Computed properties of Co5RuAl6 (Cmmm)

Co5RuAl6 was modelled from Rh5PtAl6 (Cmmm) by replacing Pt by Ru, then replacing Rh by Co.

Structure relaxed by r2SCAN in our DFT code. Relaxed separately: PBEsol (our DFT code), the machine-learned potential PET-OMat-S and vdW-DF3-opt1 (Quantum ESPRESSO).

Computing times, on virtual CPUs of a shared AMD EPYC server
Method | k-points | One run
r2SCAN (our DFT code) | 7×7×5 | 46 s on 1 CPU
PBEsol (our DFT code) | 7×7×5 | 32 s on 1 CPU
vdW-DF3-opt1 (Quantum ESPRESSO) | 7×7×5 | not given
r2SCAN (our DFT code, second run) | 7×7×5 | 31 s on 1 CPU
PET-OMat-S | n/a | under 1 s on 1 CPU
One run is the wall time to compute the 12-atom cell from scratch, at fixed geometry with those k-points, plus any analysis of its bands, orbitals and charges, which differs between methods.

The properties listed below are for a state with no moment on Co. vdW-DF3-opt1 is a nonlocal van der Waals functional of the third generation, whose exchange and kernel were fitted together to molecular dimers. The density of states is a broadened average over interpolated bands, and can be 20% or more from the value at the Fermi level itself.

The crystal is orthorhombic (Cmmm). Its primitive cell in POSCAR format:
Co5RuAl6
1.0
2.0167 -6.0556 0
2.0167 6.0556 0
0 0 5.7139
Al Co Ru
6 5 1
Direct
0.5 0.5 0.2452
0.5 0.5 0.7548
0.8317 0.1683 0.2489
0.1683 0.8317 0.7511
0.1683 0.8317 0.2489
0.8317 0.1683 0.7511
0 0 0
0.6677 0.3323 0
0.3323 0.6677 0
0.669 0.331 0.5
0.331 0.669 0.5
0 0 0.5

Property | r2SCAN | PBEsol | PET-OMat-S | vdW-DF3-opt1
Formation energy (eV/atom) | −0.587 | −0.631 | −0.623 | n/a
Volume per atom (Å³) | 11.63 | 11.61 | 11.95 | 11.62
Bulk modulus (GPa) | 202 | 198 | 181 | n/a
Density of states within 0.4 eV of E_F (states/eV per atom) | 0.27 | 0.37 | n/a | 0.35
Shear modulus (GPa) | 142 | 131 | 114 | n/a
Debye temperature from elasticity (K) | 672 | 647 | 608 | n/a
Highest phonon at Γ (cm⁻¹) | n/a | 424 | 411 | n/a

It has no band gap in r2SCAN, and the states at the Fermi level are mainly Co d.

At 0 K, PBEsol finds no imaginary vibration at the zone centre.